Relaxed structures: Ru

One point defect at a time was put into pure Ru: Ru vacancy; Ru interstitial. The perfect cell has 27 atoms. Its lattice was held, and the atoms relaxed.

A neutral Ru vacancy in Ru (Fm-3m), 27-atom cell, relaxed in PBEsol (Quantum ESPRESSO):
{"group": "Fm-3m", "cell": {"a": 11.299}, "sites": [["Ru", "24e", 0, 0, 0.3325], ["Ru", "32f", 0.1664, 0.1664, 0.3336], ["Ru", "48h", 0, 0.1684, 0.1684]]}

A neutral Ru interstitial in Ru (Fm-3m), 27-atom cell, relaxed in PBEsol (Quantum ESPRESSO):
{"group": "I4/mmm", "cell": {"a": 7.99, "c": 11.299}, "sites": [["Ru", "4e", 0, 0, 0.0961], ["Ru", "4e", 0, 0, 0.3338], ["Ru", "8h", 0.163, 0.163, 0.5], ["Ru", "8i", 0, 0.3317, 0], ["Ru", "16m", 0.1893, 0.1893, 0.1664], ["Ru", "16n", 0, 0.3363, 0.3328]]}
